Sr2TaPt4Si3 (P-4m2)

Sr2TaPt4Si3 was modelled from Ca2TaIr4Si3 (P-4m2) by replacing Ir by Pt, then replacing Ca by Sr.

How was it computed?
The geometry is from r2SCAN (500 eV cutoff) under symmetry constraints. Values from the hybrid HSE06, PBEsol and the machine-learned potential PET-OMat-S follow a separate relaxation.

Computing times, on virtual CPUs of a shared AMD EPYC server
Method | k-points | One run
r2SCAN | 8×8×3 | 63 s on 1 CPU
PBEsol | 8×8×3 | 46 s on 1 CPU
r2SCAN+SOC | 8×8×3 | 2.2 min on 2 CPUs
HSE06 | 8×8×3 | 72 s on 6 CPUs
PET-OMat-S | n/a | under 1 s on 1 CPU
One run is the wall time to compute the 10-atom cell from scratch, at fixed geometry with those k-points, plus any analysis of its bands, orbitals and charges, which differs between methods.

HSE06 tends to make a metal's bands too wide and its moments too large, so a GGA is often nearer to measurement. The density of states is a broadened average over interpolated bands, and can be 20% or more from the value at the Fermi level itself.

Where are the atoms?
The crystal is tetragonal (P-4m2). Its primitive cell in extended XYZ format, in Å:
10
Lattice="4.3418 0 0 0 4.3418 0 0 0 10.0737" pbc="T T T"
Si 2.171 2.171 0
Si 0 2.171 6.27
Si 2.171 0 3.803
Sr 0 2.171 2.586
Sr 2.171 0 7.488
Ta 0 0 0
Pt 2.171 2.171 5.037
Pt 0 0 5.037
Pt 0 2.171 8.704
Pt 2.171 0 1.37

What does the calculation predict?
Property | Method and value
Formation energy (eV/atom) | r2SCAN gives −0.868, HSE06 gives −0.871, PBEsol gives −0.824, PET-OMat-S gives −0.786
Volume per atom (Å³) | r2SCAN gives 18.99, HSE06 gives 18.90, PBEsol gives 18.64, PET-OMat-S gives 19.25
Bulk modulus (GPa) | r2SCAN gives 136, PBEsol gives 137, PET-OMat-S gives 118
Density of states at E_F (states/eV per atom) | r2SCAN gives 0.52, HSE06 gives 0.37, PBEsol gives 0.62
Shear modulus (GPa) | r2SCAN gives 45, PBEsol gives 37, PET-OMat-S gives 33
Debye temperature from elasticity (K) | r2SCAN gives 259, PBEsol gives 233, PET-OMat-S gives 222

It has no band gap in r2SCAN, and the states at the Fermi level are mainly Ta d, Si p and Pt d. It has none in HSE06 either.

What is known of its stability?
At 0 K, PBEsol finds no imaginary vibration at the zone centre.